Relaxed structures: ScInCrF6

One point defect at a time was put into ScInCrF6: F vacancy (site 3 of 3); F interstitial. The perfect cell has 27 atoms. Its lattice was held, and the atoms relaxed.

A neutral F vacancy (site 3 of 3) in ScInCrF6 (C2), 27-atom cell, spin-polarized, relaxed in HSE06:
26
Lattice="3.0253 4.7559 -5.9804 3.0253 -4.7559 -5.9804 -5.7452 0 -5.9636" pbc="T T T"
Sc 0.285 -0.028 -17.877
F -0.621 -1.263 -13.147
F 1.977 -0.181 -12.85
F -0.513 1.637 -12.946
Cr 3.025 -1.625 -11.981
Cr -2.668 -1.596 -11.895
Sc 0.184 0.075 -11.897
F 4.217 -0.325 -11.047
F -1.6 -0.224 -10.93
F -2.138 -3.144 -10.752
F 0.851 1.679 -10.767
F 1.021 -1.28 -10.658
F -1.917 3.408 -10.657
In 0.242 -3.089 -9.127
In -2.911 1.731 -8.895
In 3.25 1.76 -8.898
F -0.454 -1.243 -7.692
F 2.334 3.498 -7.312
F -0.766 1.6 -7.066
F 2.373 -3.123 -6.989
F 2.039 -0.209 -6.95
F -3.866 -0.045 -6.682
Sc 0.152 -0.073 -6.262
Cr -2.833 -1.426 -5.685
F 0.732 1.542 -5.084
F 0.715 -1.292 -4.857

A neutral F vacancy (site 3 of 3) in ScInCrF6 (C2), 27-atom cell, spin-polarized, relaxed in PBEsol:
26
Lattice="3.0563 4.6816 -5.8152 3.0563 -4.6816 -5.8152 -5.6774 0 -5.7333" pbc="T T T"
F -0.542 -1.199 -12.775
F 2.06 -0.155 -12.473
F -0.395 1.692 -12.518
Cr 3.069 -1.613 -11.635
Cr -2.551 -1.563 -11.484
Sc 0.272 0.104 -11.504
Sc -2.615 4.641 -11.531
F 4.301 -0.352 -10.765
F -1.515 -0.191 -10.539
F -1.986 -3.08 -10.364
F 1.101 -1.284 -10.302
F 0.942 1.682 -10.325
F -1.793 3.329 -10.285
In 0.331 -3.179 -8.933
In 3.321 1.661 -8.669
In -2.89 1.671 -8.596
F -0.406 -1.268 -7.53
F 2.482 3.474 -7.238
F 2.391 -3.046 -6.795
F -0.845 1.566 -6.805
F 2.072 -0.221 -6.739
F -3.747 0.024 -6.426
Sc 0.162 -0.109 -6.102
Cr -2.766 -1.341 -5.383
F 0.804 1.525 -4.949
F 0.598 -1.275 -4.628

A neutral F vacancy (site 3 of 3) in ScInCrF6 (C2), 27-atom cell, spin-polarized, relaxed in r2SCAN:
26
Lattice="3.022 4.7251 -5.7996 3.022 -4.7251 -5.7996 -5.7126 0 -5.7699" pbc="T T T"
F -0.613 -1.205 -12.756
F 1.972 -0.146 -12.467
F -0.485 1.712 -12.501
Cr -2.659 -1.57 -11.472
Sc 0.19 0.123 -11.484
Sc -2.679 4.699 -11.532
F 4.234 -0.411 -10.764
F -1.59 -0.196 -10.527
F -2.099 -3.111 -10.345
F 1.037 -1.3 -10.309
F 0.853 1.69 -10.301
F -1.837 3.37 -10.294
In 0.302 -3.16 -8.927
In -2.988 1.723 -8.591
In 3.329 1.697 -8.618
F -0.402 -1.288 -7.616
F 2.519 3.501 -7.222
F -0.896 1.564 -6.882
F 2.352 -3.086 -6.769
F 2.029 -0.218 -6.748
F -3.759 0.056 -6.398
Sc 0.1 -0.123 -6.14
Cr -0.047 3.08 -5.861
Cr -2.788 -1.343 -5.364
F 0.71 1.504 -4.988
F 0.648 -1.329 -4.714

A neutral F interstitial in ScInCrF6 (C2), 27-atom cell, spin-polarized, relaxed in HSE06:
28
Lattice="3.0253 4.7559 -5.9804 3.0253 -4.7559 -5.9804 -5.7452 0 -5.9636" pbc="T T T"
F -0.532 -1.21 -12.522
F -0.601 1.517 -12.339
F 1.846 -0.042 -11.871
Cr 0.164 3.167 -11.818
Cr 2.916 -1.669 -11.704
F 4.454 -0.593 -10.962
F -2.124 -3.265 -10.88
Sc 0.001 -0.026 -10.912
F -1.444 3.525 -10.767
F -1.99 -0.342 -10.654
F 0.853 2.002 -10.465
F 0.852 -1.772 -10.284
In 3.19 1.98 -9.226
In 0.049 -3.575 -9.054
F -0.102 0.14 -8.762
In -3.024 2.168 -8.414
F 2.251 3.498 -7.45
F 2.441 -3.245 -7.092
F -1.4 -1.624 -7.074
F 1.913 -0.411 -7.128
F -3.898 -0.435 -7.031
F -1.088 1.834 -6.972
Sc -0.036 -0.047 -6.667
Sc 3.05 4.621 -6.074
Cr 2.914 -1.652 -5.935
F 0.77 1.378 -5.434
F 0.541 -1.361 -5.241
F -1.892 -0.064 -5.234

A neutral F interstitial in ScInCrF6 (C2), 27-atom cell, spin-polarized, relaxed in PBEsol:
28
Lattice="3.0563 4.6816 -5.8152 3.0563 -4.6816 -5.8152 -5.6774 0 -5.7333" pbc="T T T"
F -0.446 -1.187 -12.186
F -0.534 1.509 -11.995
F 1.933 -0.011 -11.567
Cr 2.995 -1.613 -11.363
Cr 0.251 3.134 -11.441
F 4.516 -0.565 -10.615
Sc 0.087 -0.026 -10.588
F -1.982 -3.199 -10.514
F -1.351 3.461 -10.368
F -1.917 -0.331 -10.325
F 0.952 1.959 -10.116
F 0.968 -1.736 -9.95
In 3.273 1.847 -8.956
In 0.131 -3.541 -8.725
F -0.074 0.154 -8.482
In -3 2.061 -8.186
F 2.318 3.401 -7.283
F 2.413 -3.198 -6.915
F -1.357 -1.603 -6.863
F 1.944 -0.402 -6.918
F -3.828 -0.375 -6.807
F -1.061 1.832 -6.727
Sc -0.005 -0.036 -6.425
Sc 3.082 4.534 -5.91
Cr 2.943 -1.645 -5.784
F 0.831 1.393 -5.219
F 0.577 -1.346 -5.018
F -1.818 -0.038 -5.007

A neutral F interstitial in ScInCrF6 (C2), 27-atom cell, spin-polarized, relaxed in r2SCAN:
28
Lattice="3.022 4.7251 -5.7996 3.022 -4.7251 -5.7996 -5.7126 0 -5.7699" pbc="T T T"
F -0.499 -1.197 -12.182
F -0.589 1.508 -11.976
F 1.867 0 -11.505
Cr 0.189 3.151 -11.448
Cr 2.926 -1.626 -11.331
F -1.999 -3.243 -10.579
F 4.472 -0.576 -10.614
Sc 0.013 -0.02 -10.572
F -1.42 3.499 -10.399
F -1.987 -0.35 -10.321
F 0.89 2.006 -10.093
F 0.869 -1.769 -9.938
In 3.204 1.884 -8.954
In 0.034 -3.566 -8.74
F -0.132 0.176 -8.48
In -3.012 2.115 -8.187
F 2.274 3.435 -7.299
F 2.381 -3.235 -6.911
F -1.366 -1.636 -6.871
F -3.853 -0.432 -6.865
F 1.883 -0.433 -6.917
F -1.115 1.856 -6.727
Sc -0.052 -0.028 -6.415
Sc 3.059 4.577 -5.927
Cr 2.912 -1.664 -5.774
F 0.804 1.407 -5.238
F 0.523 -1.334 -4.981
F -1.867 -0.034 -5.048
